Relaxed structures: In2AlSb3

In In2AlSb3, one Al atom in 5 was replaced by Co, Ge or Cd. All runs used one cell of 30 atoms, in which the atoms and the lattice relaxed.

Co substituting for Al in In2AlSb3 (I-4m2), 1 in 5, spin-polarized, relaxed in PBE (VASP):
{"group": "I-4", "cell": {"a": 10.233, "c": 19.299}, "sites": [["Al", "8g", 0.1011, 0.8, 0.2494], ["Co", "2d", 0, 0.5, 0.75], ["In", "4f", 0, 0.5, 0.0856], ["In", "8g", 0.0956, 0.7979, 0.9112], ["In", "8g", 0.1, 0.7962, 0.5884], ["Sb", "2a", 0, 0, 0], ["Sb", "4e", 0, 0, 0.326], ["Sb", "8g", 0.0957, 0.3103, 0.8187], ["Sb", "8g", 0.0995, 0.2998, 0.1737], ["Sb", "8g", 0.1021, 0.2995, 0.5003]]}

Ge substituting for Al in In2AlSb3 (I-4m2), 1 in 5, relaxed in PBE (VASP):
{"group": "I-4", "cell": {"a": 10.284, "c": 19.623}, "sites": [["Al", "8g", 0.0999, 0.7996, 0.2508], ["Ge", "2d", 0, 0.5, 0.75], ["In", "4f", 0, 0.5, 0.0871], ["In", "8g", 0.0973, 0.8008, 0.586], ["In", "8g", 0.1022, 0.8005, 0.9138], ["Sb", "2a", 0, 0, 0], ["Sb", "4e", 0, 0, 0.3259], ["Sb", "8g", 0.0992, 0.2998, 0.1743], ["Sb", "8g", 0.1008, 0.2982, 0.8274], ["Sb", "8g", 0.1008, 0.3002, 0.4991]]}

Cd substituting for Al in In2AlSb3 (I-4m2), 1 in 5, relaxed in PBE (VASP):
{"group": "I-4", "cell": {"a": 10.297, "c": 19.508}, "sites": [["Al", "8g", 0.0938, 0.8001, 0.2487], ["Cd", "2d", 0, 0.5, 0.75], ["In", "4f", 0, 0.5, 0.0862], ["In", "8g", 0.0994, 0.8007, 0.9133], ["In", "8g", 0.1052, 0.8008, 0.5866], ["Sb", "2a", 0, 0, 0], ["Sb", "4e", 0, 0, 0.3267], ["Sb", "8g", 0.0971, 0.3011, 0.5019], ["Sb", "8g", 0.1042, 0.2902, 0.8275], ["Sb", "8g", 0.1047, 0.3026, 0.1739]]}
